Relaxed structures: Zr5Cu2Al

Films of Zr5Cu2Al with (100) faces were cut to different thicknesses. Each has the bulk's composition, and bare surfaces. Indices refer to the conventional cell of the ordered crystal (I4/mmm). On the tetragonal axes of the simpler crystal in which Al and Zr aren't told apart, (100) is of the type {110}. The in-plane lattice was held at the bulk's, and all atoms relaxed.

The (100) surface of Zr5Cu2Al (I4/mmm), 4.3 Å film, relaxed in r2SCAN:
16
Lattice="4.3305 0 0 -0.0001 16.2492 0 0 0 15.1436" pbc="T T F"
Zr 2.165 8.125 6.316
Zr 0 5.813 6.392
Zr 0 10.436 6.392
Zr 0 1.918 6.598
Zr 0 14.331 6.598
Cu 2.165 4.046 6.888
Cu 2.165 12.203 6.888
Al 2.165 0 6.991
Al 0 8.125 8.153
Cu 0 4.079 8.255
Cu 0 12.17 8.255
Zr 2.165 6.207 8.546
Zr 2.165 10.043 8.546
Zr 0 0 8.827
Zr 2.165 2.311 8.752
Zr 2.165 13.938 8.752

The (100) surface of Zr5Cu2Al (I4/mmm), 4.3 Å film, relaxed in PBEsol:
16
Lattice="4.2859 0 0 -0.0001 16.0822 0 0 0 15.1436" pbc="T T F"
Zr 0 5.776 6.403
Zr 2.143 8.041 6.371
Zr 0 10.306 6.403
Zr 0 1.927 6.595
Zr 0 14.156 6.595
Al 2.143 0 6.942
Cu 2.143 4.002 6.881
Cu 2.143 12.081 6.881
Al 0 8.041 8.202
Cu 0 4.039 8.263
Cu 0 12.043 8.263
Zr 2.143 6.115 8.549
Zr 2.143 9.968 8.549
Zr 2.143 2.265 8.74
Zr 2.143 13.817 8.74
Zr 0 0 8.772

The (100) surface of Zr5Cu2Al (I4/mmm), 6.4 Å film, relaxed in r2SCAN:
24
Lattice="4.3305 0 0 -0.0001 16.2492 0 0 0 17.2866" pbc="T T F"
Zr 0 2.151 6.441
Zr 0 14.099 6.441
Zr 0 5.85 6.509
Zr 0 10.399 6.509
Al 2.165 0 6.61
Zr 2.165 8.125 6.628
Cu 2.165 4.046 6.697
Cu 2.165 12.203 6.697
Zr 0 0 8.643
Zr 2.165 2.259 8.643
Cu 0 4.172 8.643
Zr 2.165 5.999 8.643
Al 0 8.125 8.643
Zr 2.165 10.25 8.643
Cu 0 12.078 8.643
Zr 2.165 13.99 8.643
Cu 2.165 4.046 10.589
Cu 2.165 12.203 10.589
Al 2.165 0 10.677
Zr 2.165 8.125 10.658
Zr 0 2.151 10.845
Zr 0 5.85 10.777
Zr 0 10.399 10.777
Zr 0 14.099 10.845

The (100) surface of Zr5Cu2Al (I4/mmm), 6.4 Å film, relaxed in PBEsol:
24
Lattice="4.2859 0 0 -0.0001 16.0822 0 0 0 17.2866" pbc="T T F"
Zr 0 2.171 6.494
Zr 0 5.821 6.508
Zr 0 10.261 6.508
Zr 0 13.911 6.494
Al 2.143 0 6.608
Zr 2.143 8.041 6.647
Cu 2.143 4.022 6.725
Cu 2.143 12.06 6.725
Zr 0 0 8.643
Zr 2.143 2.204 8.643
Cu 0 4.122 8.643
Zr 2.143 5.928 8.643
Al 0 8.041 8.643
Zr 2.143 10.154 8.643
Cu 0 11.961 8.643
Zr 2.143 13.878 8.643
Cu 2.143 4.022 10.562
Zr 2.143 8.041 10.64
Cu 2.143 12.06 10.562
Al 2.143 0 10.678
Zr 0 2.171 10.793
Zr 0 5.821 10.779
Zr 0 10.261 10.779
Zr 0 13.911 10.793

The (100) surface of Zr5Cu2Al (I4/mmm), 8.6 Å film, relaxed in r2SCAN:
32
Lattice="4.3305 0 0 -0.0001 16.2492 0 0 0 19.4295" pbc="T T F"
Zr 0 5.869 6.409
Zr 0 10.381 6.409
Zr 0 2.013 6.473
Zr 2.165 8.125 6.472
Zr 0 14.236 6.473
Al 2.165 0 6.718
Cu 2.165 3.966 6.67
Cu 2.165 12.283 6.67
Cu 0 4.051 8.293
Cu 0 12.198 8.293
Zr 2.165 5.944 8.526
Al 0 8.125 8.46
Zr 2.165 10.306 8.526
Zr 0 0 8.737
Zr 2.165 2.267 8.726
Zr 2.165 13.983 8.726
Zr 0 5.858 10.704
Zr 2.165 8.125 10.693
Zr 0 10.391 10.704
Zr 0 2.181 10.904
Zr 0 14.068 10.904
Al 2.165 0 10.97
Cu 2.165 4.073 11.137
Cu 2.165 12.176 11.137
Al 0 8.125 12.712
Cu 0 4.159 12.76
Cu 0 12.091 12.76
Zr 0 0 12.958
Zr 2.165 2.256 13.021
Zr 2.165 6.111 12.957
Zr 2.165 10.138 12.957
Zr 2.165 13.993 13.021

The (100) surface of Zr5Cu2Al (I4/mmm), 8.6 Å film, relaxed in PBEsol:
32
Lattice="4.2859 0 0 -0.0001 16.0822 0 0 0 19.4295" pbc="T T F"
Zr 0 2.049 6.486
Zr 0 5.807 6.493
Zr 2.143 8.041 6.54
Zr 0 10.275 6.493
Zr 0 14.033 6.486
Al 2.143 0 6.662
Cu 2.143 3.945 6.719
Cu 2.143 12.138 6.719
Cu 0 4.001 8.411
Cu 0 12.081 8.411
Al 0 8.041 8.519
Zr 2.143 5.883 8.593
Zr 2.143 10.199 8.593
Zr 0 0 8.68
Zr 2.143 2.188 8.697
Zr 2.143 13.894 8.697
Zr 0 5.853 10.733
Zr 2.143 8.041 10.75
Zr 0 10.229 10.733
Zr 0 2.158 10.837
Zr 0 13.924 10.837
Al 2.143 0 10.91
Cu 2.143 4.04 11.018
Cu 2.143 12.043 11.018
Cu 0 4.096 12.711
Cu 0 11.986 12.711
Al 0 8.041 12.767
Zr 0 0 12.89
Zr 2.143 2.234 12.937
Zr 2.143 5.992 12.944
Zr 2.143 10.09 12.944
Zr 2.143 13.848 12.937

The (100) surface of Zr5Cu2Al (I4/mmm), 10.7 Å film, relaxed in r2SCAN:
40
Lattice="4.3305 0 0 -0.0001 16.2492 0 0 0 21.5725" pbc="T T F"
Zr 0 2.109 6.408
Zr 0 14.14 6.408
Zr 0 5.882 6.483
Zr 0 10.367 6.483
Al 2.165 0 6.587
Zr 2.165 8.125 6.576
Cu 2.165 4.043 6.684
Cu 2.165 12.207 6.684
Cu 0 4.086 8.437
Cu 0 12.163 8.437
Zr 0 0 8.622
Zr 2.165 2.216 8.613
Zr 2.165 5.971 8.629
Al 0 8.125 8.57
Zr 2.165 10.279 8.629
Zr 2.165 14.034 8.613
Al 2.165 0 10.786
Zr 0 2.236 10.786
Cu 2.165 4.028 10.786
Zr 0 5.893 10.786
Zr 2.165 8.125 10.786
Zr 0 10.357 10.786
Cu 2.165 12.221 10.786
Zr 0 14.013 10.786
Zr 2.165 5.971 12.943
Zr 2.165 10.279 12.943
Zr 0 0 12.951
Zr 2.165 2.216 12.959
Al 0 8.125 13.003
Zr 2.165 14.034 12.959
Cu 0 4.086 13.136
Cu 0 12.163 13.136
Cu 2.165 4.043 14.889
Cu 2.165 12.207 14.889
Al 2.165 0 14.986
Zr 2.165 8.125 14.996
Zr 0 5.882 15.09
Zr 0 10.367 15.09
Zr 0 2.109 15.165
Zr 0 14.14 15.165

The (100) surface of Zr5Cu2Al (I4/mmm), 10.7 Å film, relaxed in PBEsol:
40
Lattice="4.2859 0 0 -0.0001 16.0822 0 0 0 21.5725" pbc="T T F"
Zr 0 2.109 6.464
Zr 0 5.828 6.518
Zr 0 10.254 6.518
Zr 0 13.973 6.464
Al 2.143 0 6.61
Zr 2.143 8.041 6.621
Cu 2.143 4.003 6.725
Cu 2.143 12.08 6.725
Cu 0 4.044 8.485
Cu 0 12.038 8.485
Zr 0 0 8.633
Zr 2.143 2.18 8.644
Al 0 8.041 8.598
Zr 2.143 13.903 8.644
Zr 2.143 5.91 8.652
Zr 2.143 10.173 8.652
Al 2.143 0 10.786
Zr 0 2.21 10.786
Cu 2.143 3.997 10.786
Zr 0 5.841 10.786
Zr 2.143 8.041 10.786
Zr 0 10.242 10.786
Cu 2.143 12.085 10.786
Zr 0 13.873 10.786
Zr 0 0 12.94
Zr 2.143 2.18 12.928
Zr 2.143 5.91 12.921
Zr 2.143 10.173 12.921
Zr 2.143 13.903 12.928
Al 0 8.041 12.975
Cu 0 4.044 13.087
Cu 0 12.038 13.087
Cu 2.143 4.003 14.847
Cu 2.143 12.08 14.847
Al 2.143 0 14.963
Zr 2.143 8.041 14.952
Zr 0 2.109 15.109
Zr 0 5.828 15.054
Zr 0 10.254 15.054
Zr 0 13.973 15.109
